Ba2FeSi2O7 (P-421m)

The starting structure is that of Ba2MgGe2O7 (P-421m), with Mg replaced by Fe, and Ge replaced by Si.

VASP relaxed the atoms and the lattice in PBE+U, with PBE PAW potentials (O, Si, Fe_pv, Ba_sv_GW), a 520 eV cutoff, Gaussian smearing of 0.05 eV, U = 5.3 eV on Fe d and 3×3×4 k-points along the computed cell's own vectors. r2SCAN was run once at that geometry, with no U, from the same starting spins. The spins are collinear and spin–orbit coupling is left out, so no moment has an orbital part. An atom's moment is the part within a sphere round it, so the atoms' moments needn't add up to the cell's. In a test, such moments on V to Ni lay typically 0.2 to 0.4 μB from measured ordered moments. In a test, a search of spin orders like the one below ended with antiparallel spins for three in four known antiferromagnets, and with parallel ones for seven in eight ferromagnets.

Computing times, on virtual CPUs of a shared server
Method | k-points | Work | Runs | Total CPU time
PBE+U (VASP) | 3×3×4 | 1 cell of 24 atoms, relaxed | 4 | 58 min
r2SCAN (VASP) | 3×3×4 | 1 cell of 24 atoms, fixed geometry | 1 | 39 min
A total includes any relaxation, mostly from another method's geometry, and further runs for band edges, spin states, other properties or references, whose cells and meshes can differ.

The PBE+U formation energy is against the pure elements, each relaxed by the same method but with no U on Fe. It includes the fitted corrections of Wang et al. (2021) that the Materials Project uses: −0.687 eV for each O and −2.256 eV for each Fe. In a test on known compounds, such values lay typically 0.05 eV per atom from measured enthalpies, and over 0.18 in one case of ten. It doesn't show whether the crystal is stable against other compounds.

The crystal is tetragonal (P-421m). Its 24-atom cell in fractional coordinates:
a, b, c = 8.409, 8.409, 5.407 Å; α, β, γ = 90°, 90°, 90°
O 0.5 0 0.1401
O 0 0.5 0.8599
O 0.1375 0.6375 0.2593
O 0.3625 0.1375 0.7407
O 0.8625 0.3625 0.2593
O 0.6375 0.8625 0.7407
O 0.3008 0.5777 0.824
O 0.1992 0.0777 0.1761
O 0.6992 0.4223 0.824
O 0.8008 0.9223 0.1761
O 0.5777 0.6992 0.1761
O 0.9223 0.1992 0.824
O 0.4223 0.3008 0.1761
O 0.0777 0.8008 0.824
Si 0.1346 0.6346 0.9596
Si 0.3654 0.1346 0.0404
Si 0.8654 0.3654 0.9596
Si 0.6346 0.8654 0.0404
Fe 0.5 0.5 0
Fe 0 0 0
Ba 0.3333 0.8333 0.5096
Ba 0.1667 0.3333 0.4904
Ba 0.6667 0.1667 0.5096
Ba 0.8333 0.6667 0.4904

Spin moments in μB, in the same order of atoms:
PBE+U: 0.00 0.00 0.00 0.00 0.00 0.00 0.02 −0.02 0.02 −0.02 0.02 −0.02 0.02 −0.02 0.00 0.00 0.00 0.00 3.73 −3.73 0.00 0.00 0.00 0.00
r2SCAN: 0.00 0.00 0.00 0.00 0.00 0.00 0.05 −0.05 0.05 −0.05 0.05 −0.05 0.05 −0.05 0.00 0.00 0.00 0.00 3.61 −3.61 0.00 0.00 0.00 0.00

Net spin moment of the 24-atom cell: PBE+U gives 0.00 μB, r2SCAN gives 0.00 μB
Formation energy: PBE+U gives −3.130 eV/atom
Volume: PBE+U gives 15.93 Å³ per atom

In PBE+U the state given has antiparallel spins that cancel, and a gap at the computed k-points. Its spins started with sizes of 5 μB on Fe. The crystal was first relaxed from a start with parallel spins, and one other pattern of signs was then tried at that geometry. That lay 1 meV per atom of Fe below the first state, so it was relaxed in its turn and is the one given. The first had parallel spins, with a net moment of 8.00 μB for this cell. So small a difference leaves the true order open. The relaxation kept the symmetry of the atoms and their starting spins. Any distortions of under 0.02 Å were then averaged out.

The measured lattice constant a is 8.3194 Å at 2 K (Jang et al., 2021), while PBE+U gives 8.409 Å. The measured lattice constant c is 5.3336 Å at 2 K (Jang et al., 2021), while PBE+U gives 5.407 Å. The measured ordered moment of Fe is 2.95 μB (quoted by Do et al., 2021; it includes the orbital moment), while PBE+U gives 3.73 μB. The measured saturation moment per atom is 0.3217 μB at 1 K (Lee et al., 2023; it includes the orbital moment).